Relaxed structures: ScVO4

In ScVO4, one V atom in 8 was replaced by Li or Na. All runs used one cell of 48 atoms, in which the atoms and the lattice relaxed.

Li substituting for V in ScVO4 (I41/amd), 1 in 8, spin-polarized, relaxed in HSE06:
{"group": "I-42m", "cell": {"a": 9.581, "c": 12.369}, "sites": [["Li", "2b", 0, 0, 0.5], ["O", "8i", 0.096, 0.096, 0.0872], ["O", "8i", 0.0997, 0.0997, 0.6056], ["O", "8i", 0.1515, 0.1515, 0.2879], ["O", "8i", 0.1559, 0.1559, 0.8001], ["O", "16j", 0.0963, 0.4036, 0.6632], ["O", "16j", 0.1494, 0.3428, 0.4673], ["Sc", "4c", 0, 0.5, 0], ["Sc", "4e", 0, 0, 0.2477], ["Sc", "8i", 0.2453, 0.2453, 0.132], ["V", "2a", 0, 0, 0], ["V", "4d", 0, 0.5, 0.25], ["V", "8i", 0.2457, 0.2457, 0.381]]}

Li substituting for V in ScVO4 (I41/amd), 1 in 8, spin-polarized, relaxed in PBEsol:
{"group": "I-42m", "cell": {"a": 9.564, "c": 12.313}, "sites": [["Li", "2b", 0, 0, 0.5], ["O", "8i", 0.0973, 0.0973, 0.0878], ["O", "8i", 0.099, 0.099, 0.607], ["O", "8i", 0.1505, 0.1505, 0.2882], ["O", "8i", 0.1549, 0.1549, 0.7992], ["O", "16j", 0.0967, 0.4026, 0.6622], ["O", "16j", 0.1487, 0.3436, 0.4685], ["Sc", "4c", 0, 0.5, 0], ["Sc", "4e", 0, 0, 0.2493], ["Sc", "8i", 0.2481, 0.2481, 0.1292], ["V", "2a", 0, 0, 0], ["V", "4d", 0, 0.5, 0.25], ["V", "8i", 0.2459, 0.2459, 0.381]]}

Li substituting for V in ScVO4 (I41/amd), 1 in 8, spin-polarized, relaxed in r2SCAN:
{"group": "I-42m", "cell": {"a": 9.586, "c": 12.39}, "sites": [["Li", "2b", 0, 0, 0.5], ["O", "8i", 0.0966, 0.0966, 0.0877], ["O", "8i", 0.0995, 0.0995, 0.6049], ["O", "8i", 0.1509, 0.1509, 0.2881], ["O", "8i", 0.1554, 0.1554, 0.7988], ["O", "16j", 0.0963, 0.4027, 0.6627], ["O", "16j", 0.1492, 0.3436, 0.4678], ["Sc", "4c", 0, 0.5, 0], ["Sc", "4e", 0, 0, 0.2483], ["Sc", "8i", 0.2462, 0.2462, 0.1311], ["V", "2a", 0, 0, 0], ["V", "4d", 0, 0.5, 0.25], ["V", "8i", 0.2459, 0.2459, 0.3809]]}

Li substituting for V in ScVO4 (I41/amd), 1 in 8, spin-polarized, relaxed in r2SCAN+rVV10:
{"group": "I-42m", "cell": {"a": 9.561, "c": 12.355}, "sites": [["Li", "2b", 0, 0, 0.5], ["O", "8i", 0.0967, 0.0967, 0.0879], ["O", "8i", 0.0995, 0.0995, 0.604], ["O", "8i", 0.151, 0.151, 0.2878], ["O", "8i", 0.155, 0.155, 0.798], ["O", "16j", 0.0961, 0.4024, 0.6624], ["O", "16j", 0.1494, 0.3439, 0.4677], ["Sc", "4c", 0, 0.5, 0], ["Sc", "4e", 0, 0, 0.2485], ["Sc", "8i", 0.2464, 0.2464, 0.1309], ["V", "2a", 0, 0, 0], ["V", "4d", 0, 0.5, 0.25], ["V", "8i", 0.2462, 0.2462, 0.3806]]}

Na substituting for V in ScVO4 (I41/amd), 1 in 8, spin-polarized, relaxed in HSE06:
{"group": "I-42m", "cell": {"a": 9.683, "c": 12.29}, "sites": [["Na", "2b", 0, 0, 0.5], ["O", "8i", 0.0949, 0.0949, 0.087], ["O", "8i", 0.1071, 0.1071, 0.6287], ["O", "8i", 0.1523, 0.1523, 0.797], ["O", "8i", 0.1574, 0.1574, 0.283], ["O", "16j", 0.0877, 0.3986, 0.1613], ["O", "16j", 0.1489, 0.3387, 0.4658], ["Sc", "4c", 0, 0.5, 0], ["Sc", "4e", 0, 0, 0.2439], ["Sc", "8i", 0.2438, 0.2438, 0.1276], ["V", "2a", 0, 0, 0], ["V", "4d", 0, 0.5, 0.25], ["V", "8i", 0.2472, 0.2472, 0.3775]]}

Na substituting for V in ScVO4 (I41/amd), 1 in 8, spin-polarized, relaxed in PBEsol:
{"group": "I-42m", "cell": {"a": 9.664, "c": 12.255}, "sites": [["Na", "2b", 0, 0, 0.5], ["O", "8i", 0.0962, 0.0962, 0.0873], ["O", "8i", 0.1067, 0.1067, 0.6321], ["O", "8i", 0.1502, 0.1502, 0.7979], ["O", "8i", 0.1571, 0.1571, 0.282], ["O", "16j", 0.0878, 0.3973, 0.1602], ["O", "16j", 0.1471, 0.3382, 0.4667], ["Sc", "4c", 0, 0.5, 0], ["Sc", "4e", 0, 0, 0.2441], ["Sc", "8i", 0.2466, 0.2466, 0.1238], ["V", "2a", 0, 0, 0], ["V", "4d", 0, 0.5, 0.25], ["V", "8i", 0.2467, 0.2467, 0.3771]]}

Na substituting for V in ScVO4 (I41/amd), 1 in 8, spin-polarized, relaxed in r2SCAN:
{"group": "I-42m", "cell": {"a": 9.683, "c": 12.322}, "sites": [["Na", "2b", 0, 0, 0.5], ["O", "8i", 0.0956, 0.0956, 0.0872], ["O", "8i", 0.1065, 0.1065, 0.6285], ["O", "8i", 0.1515, 0.1515, 0.7963], ["O", "8i", 0.1569, 0.1569, 0.2823], ["O", "16j", 0.0879, 0.3978, 0.1608], ["O", "16j", 0.148, 0.3388, 0.466], ["Sc", "4c", 0, 0.5, 0], ["Sc", "4e", 0, 0, 0.2444], ["Sc", "8i", 0.2449, 0.2449, 0.1262], ["V", "2a", 0, 0, 0], ["V", "4d", 0, 0.5, 0.25], ["V", "8i", 0.247, 0.247, 0.377]]}

Na substituting for V in ScVO4 (I41/amd), 1 in 8, spin-polarized, relaxed in r2SCAN+rVV10:
{"group": "I-42m", "cell": {"a": 9.651, "c": 12.296}, "sites": [["Na", "2b", 0, 0, 0.5], ["O", "8i", 0.0958, 0.0958, 0.0872], ["O", "8i", 0.1062, 0.1062, 0.6279], ["O", "8i", 0.1515, 0.1515, 0.7959], ["O", "8i", 0.1566, 0.1566, 0.2821], ["O", "16j", 0.0878, 0.3973, 0.1607], ["O", "16j", 0.1476, 0.3388, 0.466], ["Sc", "4c", 0, 0.5, 0], ["Sc", "4e", 0, 0, 0.2445], ["Sc", "8i", 0.2451, 0.2451, 0.1258], ["V", "2a", 0, 0, 0], ["V", "4d", 0, 0.5, 0.25], ["V", "8i", 0.2469, 0.2469, 0.3768]]}
